Tl2PbBr2I4 (Imm2)

This crystal was derived from Cs2SnBr2I4 (Imm2; itself made from Cs2SnI6 by substitution) by replacing Cs by Tl, then replacing Sn by Pb.

How was it computed?
We optimised the atoms and lattice with plane-wave rev-vdW-DF2 in VASP, keeping the symmetry.

Computing times, on virtual CPUs of a shared server
Method | k-points | One run
rev-vdW-DF2 (VASP) | 5×5×5 | 3.3 min on 16 CPUs
One run is the wall time to compute the 9-atom cell from scratch, at fixed geometry with those k-points, plus any analysis of its bands, orbitals and charges, which differs between methods.

An atom moved by 1.1 Å as the cell relaxed, so its bonds may not be those that it was built with. The cell's proportions changed by 58% as it relaxed. The density of states is a broadened average over interpolated bands, and can be 20% or more from the value at the Fermi level itself. The orbitals' densities at the program's own Fermi level add up to more than the rev-vdW-DF2 density of states. Two such values in three are over 10% too low, and some by half. The formation energy's elemental references include the Br2 molecule and the I2 molecule.

Where are the atoms?
The crystal is orthorhombic (Imm2). Its primitive cell in fractional coordinates:
a, b, c = 8.641, 8.641, 8.641 Å; α, β, γ = 137.74°, 83.69°, 111.7°
Br 0.6892 0.4328 0.7437
Br 0.6892 0.9455 0.2563
Pb 0.951 0.951 0
I 0.7191 0.966 0.7531
I 0.2492 0.5002 0.251
I 0.2129 0.966 0.2469
I 0.2492 0.9983 0.749
Tl 0.3886 0.6201 0.7685
Tl 0.8516 0.6201 0.2315

What does the calculation predict?
Formation energy (eV/atom): rev-vdW-DF2 gives −0.735
Volume per atom (Å³): rev-vdW-DF2 gives 43.22
Density of states at E_F (states/eV per atom): rev-vdW-DF2 gives 0.21

It has no band gap in rev-vdW-DF2, and the states at the Fermi level are mainly Br p and I p.

What is known of its stability?
At 0 K, local-orbital rev-vdW-DF2 in the program CP2K finds a vibration that is very soft or unstable.